Relaxed structures: AgAlGeO4

Biaxial strain was applied to AgAlGeO4 in the (001) plane. Positive strain is tensile. Indices refer to the conventional cell of the ordered crystal (I-4). The atoms and the rest of the lattice relaxed, so that the only stress is the imposed one.

AgAlGeO4 (I-4), relaxed in r2SCAN (VASP):
{"group": "I-4", "cell": {"a": 5.087, "c": 23.236}, "sites": [["Ag", "2b", 0, 0, 0.5], ["Ag", "4e", 0, 0, 0.1846], ["Al", "2c", 0, 0.5, 0.25], ["Al", "4e", 0, 0, 0.3324], ["Ge", "2a", 0, 0, 0], ["Ge", "4f", 0, 0.5, 0.5868], ["O", "8g", 0.1412, 0.7445, 0.2937], ["O", "8g", 0.1414, 0.7428, 0.9603], ["O", "8g", 0.1446, 0.7595, 0.6214]]}

AgAlGeO4 (I-4), relaxed in PBEsol (VASP):
{"group": "I-4", "cell": {"a": 5.045, "c": 23.385}, "sites": [["Ag", "2b", 0, 0, 0.5], ["Ag", "4e", 0, 0, 0.1856], ["Al", "2c", 0, 0.5, 0.25], ["Al", "4e", 0, 0, 0.3327], ["Ge", "2a", 0, 0, 0], ["Ge", "4f", 0, 0.5, 0.5868], ["O", "8g", 0.1483, 0.7435, 0.2941], ["O", "8g", 0.1483, 0.7427, 0.9603], ["O", "8g", 0.1514, 0.7593, 0.6213]]}

AgAlGeO4 (I-4), -2.4% biaxial strain in the (001) plane, relaxed in r2SCAN (VASP):
{"group": "I-4", "cell": {"a": 4.965, "c": 24.049}, "sites": [["Ag", "2a", 0, 0, 0], ["Ag", "4e", 0, 0, 0.3156], ["Al", "2d", 0, 0.5, 0.75], ["Al", "4e", 0, 0, 0.1674], ["Ge", "2b", 0, 0, 0.5], ["Ge", "4f", 0, 0.5, 0.087], ["O", "8g", 0.1435, 0.7456, 0.7935], ["O", "8g", 0.1446, 0.7437, 0.4599], ["O", "8g", 0.1497, 0.7612, 0.1213]]}

AgAlGeO4 (I-4), -2.4% biaxial strain in the (001) plane, relaxed in PBEsol (VASP):
{"group": "I-4", "cell": {"a": 4.924, "c": 24.23}, "sites": [["Ag", "2a", 0, 0, 0], ["Ag", "4e", 0, 0, 0.3146], ["Al", "2d", 0, 0.5, 0.75], ["Al", "4e", 0, 0, 0.167], ["Ge", "2b", 0, 0, 0.5], ["Ge", "4f", 0, 0.5, 0.0868], ["O", "8g", 0.1498, 0.7452, 0.7938], ["O", "8g", 0.1516, 0.744, 0.4598], ["O", "8g", 0.1565, 0.7609, 0.1211]]}

AgAlGeO4 (I-4), -1.2% biaxial strain in the (001) plane, relaxed in r2SCAN (VASP):
{"group": "I-4", "cell": {"a": 5.026, "c": 23.644}, "sites": [["Ag", "2a", 0, 0, 0], ["Ag", "4e", 0, 0, 0.3154], ["Al", "2d", 0, 0.5, 0.75], ["Al", "4e", 0, 0, 0.1675], ["Ge", "2b", 0, 0, 0.5], ["Ge", "4f", 0, 0.5, 0.0869], ["O", "8g", 0.1424, 0.745, 0.7936], ["O", "8g", 0.1429, 0.7431, 0.4601], ["O", "8g", 0.147, 0.7603, 0.1213]]}

AgAlGeO4 (I-4), -1.2% biaxial strain in the (001) plane, relaxed in PBEsol (VASP):
{"group": "I-4", "cell": {"a": 4.984, "c": 23.819}, "sites": [["Ag", "2a", 0, 0, 0], ["Ag", "4e", 0, 0, 0.3143], ["Al", "2d", 0, 0.5, 0.75], ["Al", "4e", 0, 0, 0.1671], ["Ge", "2b", 0, 0, 0.5], ["Ge", "4f", 0, 0.5, 0.0868], ["O", "8g", 0.1491, 0.7443, 0.7939], ["O", "8g", 0.1499, 0.7432, 0.4601], ["O", "8g", 0.1538, 0.7601, 0.1212]]}

AgAlGeO4 (I-4), +1.2% biaxial strain in the (001) plane, relaxed in r2SCAN (VASP):
{"group": "I-4", "cell": {"a": 5.148, "c": 22.847}, "sites": [["Ag", "2a", 0, 0, 0], ["Ag", "4e", 0, 0, 0.3151], ["Al", "2d", 0, 0.5, 0.75], ["Al", "4e", 0, 0, 0.1676], ["Ge", "2b", 0, 0, 0.5], ["Ge", "4f", 0, 0.5, 0.0867], ["O", "8g", 0.1395, 0.7444, 0.7938], ["O", "8g", 0.1398, 0.7425, 0.4606], ["O", "8g", 0.142, 0.7586, 0.1213]]}

AgAlGeO4 (I-4), +1.2% biaxial strain in the (001) plane, relaxed in PBEsol (VASP):
{"group": "I-4", "cell": {"a": 5.105, "c": 22.97}, "sites": [["Ag", "2a", 0, 0, 0], ["Ag", "4e", 0, 0, 0.3141], ["Al", "2d", 0, 0.5, 0.75], ["Al", "4e", 0, 0, 0.1674], ["Ge", "2b", 0, 0, 0.5], ["Ge", "4f", 0, 0.5, 0.0867], ["O", "8g", 0.1468, 0.7422, 0.4606], ["O", "8g", 0.1472, 0.743, 0.7942], ["O", "8g", 0.1491, 0.7584, 0.1213]]}

AgAlGeO4 (I-4), +2.4% biaxial strain in the (001) plane, relaxed in r2SCAN (VASP):
{"group": "I-4", "cell": {"a": 5.209, "c": 22.454}, "sites": [["Ag", "2b", 0, 0, 0.5], ["Ag", "4e", 0, 0, 0.1851], ["Al", "2c", 0, 0.5, 0.25], ["Al", "4e", 0, 0, 0.3324], ["Ge", "2a", 0, 0, 0], ["Ge", "4f", 0, 0.5, 0.5865], ["O", "8g", 0.1377, 0.7444, 0.2938], ["O", "8g", 0.1381, 0.7423, 0.9608], ["O", "8g", 0.1395, 0.7579, 0.6212]]}

AgAlGeO4 (I-4), +2.4% biaxial strain in the (001) plane, relaxed in PBEsol (VASP):
{"group": "I-4", "cell": {"a": 5.166, "c": 22.544}, "sites": [["Ag", "2a", 0, 0, 0], ["Ag", "4e", 0, 0, 0.3139], ["Al", "2d", 0, 0.5, 0.75], ["Al", "4e", 0, 0, 0.1675], ["Ge", "2b", 0, 0, 0.5], ["Ge", "4f", 0, 0.5, 0.0866], ["O", "8g", 0.1453, 0.7419, 0.4608], ["O", "8g", 0.1459, 0.7428, 0.7943], ["O", "8g", 0.1469, 0.7575, 0.1213]]}

AgAlGeO4 (I-4), +2.4% biaxial strain in the (001) plane, other dimensions held, relaxed in r2SCAN (VASP):
{"group": "I-4", "cell": {"a": 5.209, "c": 23.233}, "sites": [["Ag", "2a", 0, 0, 0], ["Ag", "4e", 0, 0, 0.3122], ["Al", "2d", 0, 0.5, 0.75], ["Al", "4e", 0, 0, 0.1676], ["Ge", "2b", 0, 0, 0.5], ["Ge", "4f", 0, 0.5, 0.0863], ["O", "8g", 0.1321, 0.7444, 0.7936], ["O", "8g", 0.1323, 0.7409, 0.4612], ["O", "8g", 0.1325, 0.7571, 0.1215]]}

AgAlGeO4 (I-4), +2.4% biaxial strain in the (001) plane, other dimensions held, relaxed in PBEsol (VASP):
{"group": "I-4", "cell": {"a": 5.166, "c": 23.385}, "sites": [["Ag", "2a", 0, 0, 0], ["Ag", "4e", 0, 0, 0.3114], ["Al", "2d", 0, 0.5, 0.75], ["Al", "4e", 0, 0, 0.1674], ["Ge", "2b", 0, 0, 0.5], ["Ge", "4f", 0, 0.5, 0.0863], ["O", "8g", 0.1395, 0.7568, 0.1216], ["O", "8g", 0.1395, 0.7403, 0.4613], ["O", "8g", 0.1404, 0.7427, 0.7941]]}
